Crystal record: MoFe3 (Cmcm)

This crystal was modelled from MoCr3 (Cmcm) by replacing Cr by Fe.

Structure relaxed by PBEsol in the program VASP. Relaxed separately: the machine-learned potential MACE-MPA-0.

Computing times, on virtual CPUs of a shared Intel Xeon server
Method | k-points | One run
PBEsol (VASP) | 9×9×10 | 3.9 min on 6 CPUs
r2SCAN (VASP) | 9×9×10 | 5.3 min on 8 CPUs
HLE17 (VASP) | 9×9×10 | 19 min on 8 CPUs
MACE-MPA-0 | n/a | under 1 s on 1 CPU
One run is the wall time to compute the 8-atom cell from scratch, at fixed geometry with those k-points, plus any analysis of its bands, orbitals and charges, which differs between methods.

The density of states is a broadened average over interpolated bands, and can be 20% or more from the value at the Fermi level itself. Bulk MoFe3 was computed with parallel spins. At its relaxed geometry under PBEsol, one antiparallel start ends about 215 meV per magnetic atom higher, and no other order was tried.

data_MoFe3
_symmetry_space_group_name_H-M 'Cmcm'
_symmetry_Int_Tables_number 63
_cell_length_a 5.646
_cell_length_b 8.192
_cell_length_c 4.112
_cell_angle_alpha 90
_cell_angle_beta 90
_cell_angle_gamma 90
loop_
_atom_site_label
_atom_site_fract_x
_atom_site_fract_y
_atom_site_fract_z
Fe1 0 0.3725 0.25
Fe2 0.2551 0.1177 0.25
Mo1 0 0.1348 0.75

At 0 K, MACE-MPA-0 finds no imaginary vibration in a supercell of 64 atoms. In PBEsol it is unstable against its elements.

Formation energy (eV/atom): PBEsol gives 0.070, MACE-MPA-0 gives 0.081
Spin moment per atom (μB): PBEsol gives 1.31
Volume per atom (Å³): PBEsol gives 11.89, MACE-MPA-0 gives 12.56
Bulk modulus (GPa): MACE-MPA-0 gives 188
Density of states at E_F (states/eV per atom): PBEsol gives 0.93

It has no band gap in PBEsol, and the states at the Fermi level are mainly Fe d and Mo d.